Computed properties of Ti2Co3Ir (R-3m)

This crystal was derived from TiCo2 (Fd-3m) by replacing 25% of the Co by Ir in an ordered pattern.

The geometry is from r2SCAN (VASP, 450 eV cutoff) under symmetry constraints. Values from PBEsol (GPAW) and the machine-learned potential MACE-MPA-0 follow a separate relaxation.

Computing times, on virtual CPUs of a shared AMD EPYC server
Method | k-points | One run
r2SCAN (VASP) | 11×11×11 | not given
r2SCAN (GPAW) | 11×11×11 | 4.8 min on 8 CPUs
PBEsol (GPAW) | 11×11×11 | 1.8 min on 8 CPUs
r2SCAN-L (VASP) | 11×11×11 | not given
MACE-MPA-0 | n/a | under 1 s on 1 CPU
One run is the wall time to compute the 6-atom cell from scratch, at fixed geometry with those k-points, plus any analysis of its bands, orbitals and charges, which differs between methods.

A machine-learned potential finds that this structure, once disturbed, distorts and gains at least 6 meV per atom. The properties listed below are for a state with no moment on Co. The density of states is a broadened average over interpolated bands, and can be 20% or more from the value at the Fermi level itself.

data_Ti2Co3Ir
_symmetry_space_group_name_H-M 'R-3m'
_symmetry_Int_Tables_number 166
_cell_length_a 4.69
_cell_length_b 4.69
_cell_length_c 12.137
_cell_angle_alpha 90
_cell_angle_beta 90
_cell_angle_gamma 120
loop_
_atom_site_label
_atom_site_fract_x
_atom_site_fract_y
_atom_site_fract_z
Ti1 0 0 0.1207
Ir1 0 0 0.5
Co1 0 0.5 0

Property | Method and value
Formation energy (eV/atom) | r2SCAN gives −0.296, PBEsol gives −0.411, MACE-MPA-0 gives −0.413
Volume per atom (Å³) | r2SCAN gives 12.84, PBEsol gives 12.70, MACE-MPA-0 gives 13.28
Bulk modulus (GPa) | MACE-MPA-0 gives 212
Density of states within 0.4 eV of E_F (states/eV per atom) | r2SCAN gives 1.34, PBEsol gives 1.41

It has no band gap in r2SCAN, and the states at the Fermi level are mainly Co d and Ti d.

At 0 K, MACE-MPA-0 finds no imaginary vibration in a supercell of 48 atoms.